Relaxed structures: ZnO

Biaxial strain was applied to ZnO in the (110) plane. Positive strain is tensile. The atoms and the rest of the lattice relaxed, so that the only stress is the imposed one.

ZnO (Fm-3m), -0.75% biaxial strain in the (110) plane, relaxed in r2SCAN (VASP):
{"group": "Immm", "cell": {"a": 3.003, "b": 3.047, "c": 4.246}, "sites": [["O", "2c", 0, 0, 0.5], ["Zn", "2a", 0, 0, 0]]}

ZnO (Fm-3m), -0.75% biaxial strain in the (110) plane, relaxed in PBEsol (Quantum ESPRESSO):
{"group": "Immm", "cell": {"a": 2.994, "b": 3.039, "c": 4.234}, "sites": [["O", "2c", 0, 0, 0.5], ["Zn", "2a", 0, 0, 0]]}

ZnO (Fm-3m), -0.75% biaxial strain in the (110) plane, relaxed in AM05 (ABINIT):
{"group": "Immm", "cell": {"a": 2.993, "b": 3.037, "c": 4.232}, "sites": [["O", "2c", 0, 0, 0.5], ["Zn", "2a", 0, 0, 0]]}

ZnO (Fm-3m), +0.75% biaxial strain in the (110) plane, relaxed in r2SCAN (VASP):
{"group": "Immm", "cell": {"a": 3.005, "b": 3.048, "c": 4.311}, "sites": [["O", "2c", 0, 0, 0.5], ["Zn", "2a", 0, 0, 0]]}

ZnO (Fm-3m), +0.75% biaxial strain in the (110) plane, relaxed in PBEsol (Quantum ESPRESSO):
{"group": "Immm", "cell": {"a": 2.995, "b": 3.039, "c": 4.298}, "sites": [["O", "2c", 0, 0, 0.5], ["Zn", "2a", 0, 0, 0]]}

ZnO (Fm-3m), +0.75% biaxial strain in the (110) plane, relaxed in AM05 (ABINIT):
{"group": "Immm", "cell": {"a": 2.994, "b": 3.038, "c": 4.296}, "sites": [["O", "2c", 0, 0, 0.5], ["Zn", "2a", 0, 0, 0]]}

ZnO (Fm-3m), +1.5% biaxial strain in the (110) plane, relaxed in r2SCAN (VASP):
{"group": "Immm", "cell": {"a": 2.986, "b": 3.071, "c": 4.343}, "sites": [["O", "2c", 0, 0, 0.5], ["Zn", "2a", 0, 0, 0]]}

ZnO (Fm-3m), +1.5% biaxial strain in the (110) plane, relaxed in PBEsol (Quantum ESPRESSO):
{"group": "Immm", "cell": {"a": 2.976, "b": 3.061, "c": 4.33}, "sites": [["O", "2c", 0, 0, 0.5], ["Zn", "2a", 0, 0, 0]]}

ZnO (Fm-3m), +1.5% biaxial strain in the (110) plane, relaxed in AM05 (ABINIT):
{"group": "Immm", "cell": {"a": 2.976, "b": 3.061, "c": 4.328}, "sites": [["O", "2c", 0, 0, 0.5], ["Zn", "2a", 0, 0, 0]]}

ZnO (Fm-3m), +1.5% biaxial strain in the (110) plane, other dimensions held, relaxed in r2SCAN (VASP):
{"group": "Immm", "cell": {"a": 3.025, "b": 3.071, "c": 4.343}, "sites": [["O", "2c", 0, 0, 0.5], ["Zn", "2a", 0, 0, 0]]}

ZnO (Fm-3m), +1.5% biaxial strain in the (110) plane, other dimensions held, relaxed in PBEsol (Quantum ESPRESSO):
{"group": "Immm", "cell": {"a": 3.016, "b": 3.061, "c": 4.33}, "sites": [["O", "2c", 0, 0, 0.5], ["Zn", "2a", 0, 0, 0]]}

ZnO (Fm-3m), +1.5% biaxial strain in the (110) plane, other dimensions held, relaxed in AM05 (ABINIT):
{"group": "Immm", "cell": {"a": 3.015, "b": 3.061, "c": 4.328}, "sites": [["O", "2c", 0, 0, 0.5], ["Zn", "2a", 0, 0, 0]]}
